ZrTa2RuCo (P4/mmm)

The starting structure is that of Ta3Ru2 (P4/mmm), with the Ru on one of its sites replaced by Co, and the Ta on one of its sites replaced by Zr.

VASP relaxed the atoms and the lattice in PBE, with PBE PAW potentials (Co, Zr_sv, Ru_pv, Ta_pv), a 520 eV cutoff, Gaussian smearing of 0.1 eV and 6×6×2 k-points along the computed cell's own vectors. The spins are collinear and spin–orbit coupling is left out, so no moment has an orbital part. An atom's moment is the part within a sphere round it, so the atoms' moments needn't add up to the cell's. In a test, such moments on V to Ni lay typically 0.2 to 0.4 μB from measured ordered moments. In a test, a search of spin orders like the one below ended with antiparallel spins for three in four known antiferromagnets, and with parallel ones for seven in eight ferromagnets.

Computing times, on virtual CPUs of a shared Intel Xeon server
Method | k-points | Work | Runs | Total CPU time
PBE (VASP) | 6×6×2 | 1 cell of 20 atoms, relaxed | 12 | 11 h
A total includes any relaxation, mostly from another method's geometry, and further runs for band edges, spin states, other properties or references, whose cells and meshes can differ.

The PBE formation energy is against the pure elements, each relaxed by the same method, and has no fitted corrections. In a test on known compounds, such values lay typically 0.05 eV per atom from measured enthalpies, and over 0.18 in one case of ten. It doesn't show whether the crystal is stable against other compounds.

Property | Method and value
Net spin moment of the 20-atom cell | PBE gives 0.00 μB
Formation energy | PBE gives −0.231 eV/atom
Volume | PBE gives 16.60 Å³ per atom

In PBE the state given has antiparallel spins that cancel, and no gap or one of under 0.1 eV. Its spins started with sizes of 2.5 μB on Co. The cell was doubled to hold this order. The crystal was first relaxed from a start with parallel spins, and two other patterns of signs were then tried at that geometry. The lower lay 45 meV per atom of Co below the first state, so it was relaxed in its turn and is the one given. The first had parallel spins, with a net moment of 7.02 μB for this cell. An order that wasn't tried may lie lower. The relaxation kept the symmetry of the atoms and their starting spins. Any distortions of under 0.02 Å were then averaged out.

The crystal is tetragonal (P4/mmm). Its 20-atom cell in POSCAR format:
ZrTa2RuCo
1.0
-3.1894 -3.1894 0
-3.1894 3.1894 0
0 0 -16.3224
Co Zr Ru Ta
4 4 4 8
Direct
0.5 0 0.5885
0.5 0 0.4115
0 0.5 0.5885
0 0.5 0.4115
0 0 0.12
0 0 0.88
0.5 0.5 0.12
0.5 0.5 0.88
0.5 0 0.7715
0.5 0 0.2285
0 0.5 0.7715
0 0.5 0.2285
0 0 0.679
0 0 0.5
0 0 0.321
0.5 0 0
0.5 0.5 0.679
0.5 0.5 0.5
0.5 0.5 0.321
0 0.5 0

Spin moments in μB, in the same order of atoms:
PBE: 1.22 −1.22 −1.22 1.22 0.00 0.00 0.00 0.00 0.00 0.00 0.00 0.00 0.00 0.00 0.00 0.00 0.00 0.00 0.00 0.00